Relaxed structures: Y2C2N4O

Biaxial strain was applied to Y2C2N4O in the (001) plane. Positive strain is tensile. Indices refer to the conventional cell of the ordered crystal (C2/c). The atoms and the rest of the lattice relaxed, so that the only stress is the imposed one.

Y2C2N4O (C2/c), -0.5% biaxial strain in the (001) plane, relaxed in PBE (VASP):
{"group": "C2/c", "cell": {"a": 12.797, "b": 5.886, "c": 5.889, "beta": 103.81}, "sites": [["C", "8f", 0.1538, 0.2793, 0.6093], ["N", "8f", 0.0926, 0.3902, 0.454], ["N", "8f", 0.21, 0.1613, 0.7639], ["O", "4e", 0, 0.0308, 0.75], ["Y", "8f", 0.0991, 0.2131, 0.075]]}

Y2C2N4O (C2/c), +0.5% biaxial strain in the (001) plane, relaxed in PBE (VASP):
{"group": "C2/c", "cell": {"a": 12.925, "b": 5.945, "c": 5.857, "beta": 104.16}, "sites": [["C", "8f", 0.1535, 0.2794, 0.1094], ["N", "8f", 0.0924, 0.3914, 0.9549], ["N", "8f", 0.2096, 0.1605, 0.2632], ["O", "4e", 0, 0.0296, 0.25], ["Y", "8f", 0.0989, 0.2133, 0.5754]]}

Y2C2N4O (C2/c), +1% biaxial strain in the (001) plane, relaxed in PBE (VASP):
{"group": "C2/c", "cell": {"a": 12.99, "b": 5.975, "c": 5.841, "beta": 104.33}, "sites": [["C", "8f", 0.1533, 0.2794, 0.1095], ["N", "8f", 0.0923, 0.392, 0.9553], ["N", "8f", 0.2093, 0.1601, 0.2629], ["O", "4e", 0, 0.029, 0.25], ["Y", "8f", 0.0987, 0.2133, 0.5756]]}

Y2C2N4O (C2/c), +1% biaxial strain in the (001) plane, other dimensions held, relaxed in PBE (VASP):
{"group": "C2/c", "cell": {"a": 12.99, "b": 5.975, "c": 5.876, "beta": 104.12}, "sites": [["C", "8f", 0.1533, 0.28, 0.1095], ["N", "8f", 0.0924, 0.3912, 0.9551], ["N", "8f", 0.2092, 0.1623, 0.2631], ["O", "4e", 0, 0.0292, 0.25], ["Y", "8f", 0.0986, 0.2134, 0.5753]]}
